Relaxed structures: PbSnO3

The crystal structure of PbSnO3 was changed from Fd-3m to R-3c, C2/m or R-3. The composition was held, and the atoms and the lattice relaxed within each structure's symmetry.

PbSnO3 (Fd-3m), unstable to distortion according to a learned potential, relaxed in r2SCAN+rVV10 (VASP):
{"group": "Fd-3m", "origin": 2, "cell": {"a": 10.606}, "sites": [["O", "48f", 0.0805, 0.375, 0.875], ["Pb", "16c", 0, 0, 0], ["Sn", "16d", 0, 0, 0.5]]}

PbSnO3 (Fd-3m), unstable to distortion according to a learned potential, relaxed in rev-vdW-DF2 (VASP):
{"group": "Fd-3m", "origin": 2, "cell": {"a": 10.697}, "sites": [["O", "48f", 0.0812, 0.375, 0.875], ["Pb", "16c", 0, 0, 0], ["Sn", "16d", 0, 0, 0.5]]}

PbSnO3 (R-3c), relaxed in r2SCAN+rVV10 (VASP):
{"group": "R-3c", "cell": {"a": 5.771, "c": 13.978}, "sites": [["O", "18e", 0, 0.4411, 0.25], ["Pb", "6a", 0, 0, 0.25], ["Sn", "6b", 0, 0, 0]]}

PbSnO3 (R-3c), relaxed in rev-vdW-DF2 (VASP):
{"group": "R-3c", "cell": {"a": 5.824, "c": 14.056}, "sites": [["O", "18e", 0, 0.4361, 0.25], ["Pb", "6a", 0, 0, 0.25], ["Sn", "6b", 0, 0, 0]]}

PbSnO3 (C2/m), relaxed in r2SCAN+rVV10 (VASP):
{"group": "C2/m", "cell": {"a": 14.23, "b": 3.249, "c": 7.557, "beta": 119.51}, "sites": [["O", "4i", 0.063, 0, 0.7382], ["O", "4i", 0.1667, 0.5, 0.5302], ["O", "4i", 0.2215, 0.5, 0.1108], ["Pb", "4i", 0.1124, 0, 0.2929], ["Sn", "4i", 0.1628, 0.5, 0.7961]]}

PbSnO3 (C2/m), relaxed in rev-vdW-DF2 (VASP):
{"group": "C2/m", "cell": {"a": 14.305, "b": 3.286, "c": 7.576, "beta": 118.47}, "sites": [["O", "4i", 0.0633, 0, 0.7443], ["O", "4i", 0.1681, 0.5, 0.533], ["O", "4i", 0.2216, 0.5, 0.113], ["Pb", "4i", 0.1156, 0, 0.2964], ["Sn", "4i", 0.1622, 0.5, 0.7987]]}

PbSnO3 (R-3), relaxed in r2SCAN+rVV10 (VASP):
{"group": "R-3", "cell": {"a": 5.454, "c": 19.024}, "sites": [["O", "18f", 0.0019, 0.3655, 0.9407], ["Pb", "6c", 0, 0, 0.1177], ["Sn", "6c", 0, 0, 0.3344]]}

PbSnO3 (R-3), relaxed in rev-vdW-DF2 (VASP):
{"group": "R-3", "cell": {"a": 5.532, "c": 18.619}, "sites": [["O", "18f", 0.0035, 0.3701, 0.9385], ["Pb", "6c", 0, 0, 0.1199], ["Sn", "6c", 0, 0, 0.3353]]}
